Computed properties of TiCo3Al5 (Imm2)

This crystal was built from TiPt3Al5 (Imm2; itself made from PtAl2 by substitution) by replacing Pt by Co.

Structure relaxed by r2SCAN in the program VASP. Relaxed separately: PBEsol (VASP) and the machine-learned potential SevenNet-l3i5.

Computing times, on virtual CPUs of a shared Intel Xeon server
Method | k-points | One run
r2SCAN (VASP) | 7×7×7 | not given
PBEsol (VASP) | 7×7×7 | not given
OFR2 (VASP) | 7×7×7 | not given
MS2 (VASP) | 7×7×7 | not given
SevenNet-l3i5 | n/a | 1.2 s on 1 CPU
PBEsol+DMFT (w2dynamics) | 8×8×8 | 18 min on 8 CPUs
One run is the wall time to compute the 9-atom cell from scratch, at fixed geometry with those k-points, plus any analysis of its bands, orbitals and charges, which differs between methods. DMFT's k-points and times are for primitive cells, which can have fewer atoms, and one run covers its bands and all the iterations of its loop.

The properties listed below are for a state with no moment on Co. The density of states is a broadened average over interpolated bands, and can be 20% or more from the value at the Fermi level itself.

Method | Formation energy (eV/atom) | Volume per atom (Å³) | Bulk modulus (GPa) | Density of states at E_F (states/eV per atom)
r2SCAN | −0.206 | 14.85 | n/a | 0.53
PBEsol | −0.271 | 14.79 | n/a | 0.62
SevenNet-l3i5 | −0.341 | 15.06 | 96 | n/a

It has no band gap in r2SCAN. Dynamical mean-field theory (PBEsol+DMFT in w2dynamics; U = 7.3 eV and J = 0.88 eV on Co d; U = 3.7 eV and J = 0.57 eV on Ti d) describes the paramagnet at 600 K. Such results depend on U and J. The paramagnet is a Fermi liquid. It has a mass enhancement of 1.2 and no large unscreened d moment.

At 0 K, SevenNet-l3i5 finds no imaginary vibration in a supercell of 72 atoms.

The crystal is orthorhombic (Imm2). Its primitive cell in extended XYZ format, in Å:
9
Lattice="-4.1265 0 0 0 5.8616 0 2.0632 2.9308 -5.5246" pbc="T T T"
Al -2.063 7.163 -3.789
Al -2.063 4.487 -3.658
Al -2.063 4.504 0
Al 0 4.232 -1.736
Al 0 1.556 -1.867
Ti -2.063 1.604 0
Co 0 5.787 -3.594
Co 0 0.051 0
Co -2.063 2.856 -1.93